Relaxed structures: Nb2MoCN2

Films of Nb2MoCN2 with (11-20) faces were cut to different thicknesses. Each has the bulk's composition, and bare surfaces. Indices refer to the conventional cell of the ordered crystal (P-6m2). The in-plane lattice was held at the bulk's, and all atoms relaxed.

Nb2MoCN2 (P-6m2), relaxed in PBE (Quantum ESPRESSO):
{"group": "P-6m2", "cell": {"a": 2.957, "c": 8.592}, "sites": [["C", "1b", 0, 0, 0.5], ["Mo", "1c", "1/3", "2/3", 0], ["N", "2g", 0, 0, 0.157], ["Nb", "2h", "1/3", "2/3", 0.3336]]}

The (11-20) surface of Nb2MoCN2 (P-6m2), 4.4 Å film, relaxed in PBE (Quantum ESPRESSO):
18
Lattice="8.5916 0 0 0 5.1215 0 0 0 15.9581" pbc="T T F"
C 4.296 0.763 6.631
Nb 2.828 4.397 6.552
Nb 5.763 4.397 6.552
N 1.362 0.732 6.653
N 7.23 0.732 6.653
Mo 0 4.375 6.691
Mo 0 1.747 7.979
Nb 2.858 1.673 7.979
Nb 5.734 1.673 7.979
N 1.417 3.372 7.979
N 7.174 3.372 7.979
C 4.296 3.466 7.979
N 1.362 0.732 9.305
N 7.23 0.732 9.305
C 4.296 0.763 9.327
Mo 0 4.375 9.268
Nb 2.828 4.397 9.406
Nb 5.763 4.397 9.406

The (11-20) surface of Nb2MoCN2 (P-6m2), 5.9 Å film, relaxed in PBE (Quantum ESPRESSO):
24
Lattice="8.5916 0 0 0 5.1215 0 0 0 17.4372" pbc="T T F"
Nb 2.828 4.384 6.55
Nb 5.763 4.384 6.55
C 4.296 0.729 6.636
N 1.373 0.732 6.685
N 7.219 0.732 6.685
Mo 0 4.393 6.74
Nb 2.861 1.705 7.949
Nb 5.731 1.705 7.949
C 4.296 3.441 7.93
Mo 0 1.726 7.97
N 1.388 3.398 7.97
N 7.203 3.398 7.97
N 1.388 0.837 9.467
N 7.203 0.837 9.467
C 4.296 0.88 9.507
Mo 0 4.287 9.467
Nb 2.861 4.266 9.488
Nb 5.731 4.266 9.488
Mo 0 1.833 10.697
N 1.373 3.293 10.752
C 4.296 3.289 10.801
N 7.219 3.293 10.752
Nb 2.828 1.823 10.887
Nb 5.763 1.823 10.887

The (11-20) surface of Nb2MoCN2 (P-6m2), 7.4 Å film, relaxed in PBE (Quantum ESPRESSO):
30
Lattice="8.5916 0 0 0 5.1215 0 0 0 18.9163" pbc="T T F"
Nb 2.821 4.379 6.543
Nb 5.771 4.379 6.543
C 4.296 0.714 6.628
N 1.36 0.733 6.693
N 7.232 0.733 6.693
Mo 0 4.392 6.73
Nb 2.857 1.701 7.942
Nb 5.735 1.701 7.942
C 4.296 3.425 7.901
Mo 0 1.73 8.001
N 1.369 3.399 8.006
N 7.222 3.399 8.006
N 1.365 0.878 9.458
C 4.296 0.883 9.458
N 7.226 0.878 9.458
Mo 0 4.254 9.458
Nb 2.857 4.281 9.458
Nb 5.735 4.281 9.458
Mo 0 1.73 10.915
N 1.369 3.399 10.911
N 7.222 3.399 10.911
Nb 2.857 1.701 10.974
Nb 5.735 1.701 10.974
C 4.296 3.425 11.015
N 1.36 0.733 12.223
N 7.232 0.733 12.223
Mo 0 4.392 12.186
C 4.296 0.714 12.289
Nb 2.821 4.379 12.373
Nb 5.771 4.379 12.373

The (11-20) surface of Nb2MoCN2 (P-6m2), 8.9 Å film, relaxed in PBE (Quantum ESPRESSO):
36
Lattice="8.5916 0 0 0 5.1215 0 0 0 20.3953" pbc="T T F"
Nb 2.819 4.385 6.534
Nb 5.772 4.385 6.534
C 4.296 0.719 6.615
N 1.355 0.734 6.701
N 7.237 0.734 6.701
Mo 0 4.387 6.758
Nb 2.861 1.702 7.927
Nb 5.73 1.702 7.927
C 4.296 3.424 7.869
Mo 0 1.733 8.013
N 1.37 3.4 8.02
N 7.221 3.4 8.02
C 4.296 0.871 9.433
N 1.368 0.856 9.481
N 7.224 0.856 9.481
Mo 0 4.263 9.498
Nb 2.866 4.27 9.455
Nb 5.726 4.27 9.455
Mo 0 1.703 10.897
Nb 2.866 1.709 10.94
Nb 5.726 1.709 10.94
N 1.368 3.417 10.914
N 7.224 3.417 10.914
C 4.296 3.432 10.962
N 1.37 0.839 12.376
N 7.221 0.839 12.376
Mo 0 4.294 12.383
C 4.296 0.864 12.526
Nb 2.861 4.263 12.469
Nb 5.73 4.263 12.469
Mo 0 1.827 13.637
N 1.355 3.295 13.694
N 7.237 3.295 13.694
C 4.296 3.28 13.78
Nb 2.819 1.824 13.861
Nb 5.772 1.824 13.861
